YGa2AlN4 (P3m1)

YGa2AlN4 was modelled from InGa2AlN4 (P3m1; itself made from GaN by substitution) by replacing In by Y.

Method
PBEsol: plane-wave DFT (VASP), gave the structure
HSE06@PBE: hybrid DFT (GPAW), at the PBEsol geometry
PET-OMAD-S: machine-learned potential, relaxed for itself
r2SCAN: meta-GGA DFT (VASP), at the PBEsol geometry

Computing times, on virtual CPUs of a shared server
Method | k-points | One run
PBEsol (VASP) | 12×12×3 | not given
r2SCAN (VASP) | 12×12×3 | not given
HSE06@PBE (GPAW) | 7×7×2 | 2.2 min on 4 CPUs
PET-OMAD-S | n/a | under 1 s on 1 CPU
One run is the wall time to compute the 8-atom cell from scratch, at fixed geometry with those k-points, plus any analysis of its bands, orbitals and charges, which differs between methods.

The HSE06@PBE k-mesh misses a band edge, which was reached by a step of 0.13 eV along the PBEsol bands.

Structure
The crystal is trigonal (P3m1). Its primitive cell in extended XYZ format, in Å:
8
Lattice="3.2842 0 0 -1.6421 2.8442 0 0 0 10.806" pbc="T T T"
N 1.642 0.948 4.457
N 0 1.896 1.941
N 1.642 0.948 10.193
N 0 1.896 7.729
Al 1.642 0.948 8.294
Ga 1.642 0.948 2.524
Ga 0 1.896 10.783
Y 0 1.896 5.408

Y has 4 N at 2.12 to 2.32 Å; Al has 4 N at 1.90 to 1.98 Å; Ga has 4 N at 1.93 to 1.99 Å.

Stability
At 0 K, PET-OMAD-S finds it unstable, with imaginary vibration at the zone centre (down to 47i cm⁻¹).

Properties
Property | Method and value
Band gap (eV) | PBEsol gives 1.88, HSE06@PBE gives 3.07, r2SCAN gives 2.38
Formation energy (eV/atom) | PBEsol gives −0.935, PET-OMAD-S gives −0.924
Volume per atom (Å³) | PBEsol gives 12.62, PET-OMAD-S gives 12.65
Harmonic-mean electron mass (m_e) | PBEsol gives 0.221, r2SCAN gives 0.240
Harmonic-mean hole mass (m_e) | PBEsol gives 0.85, r2SCAN gives 0.88

In PBEsol the gap is indirect; the valence edge is mainly N p; the conduction edge is mainly N s and Ga s.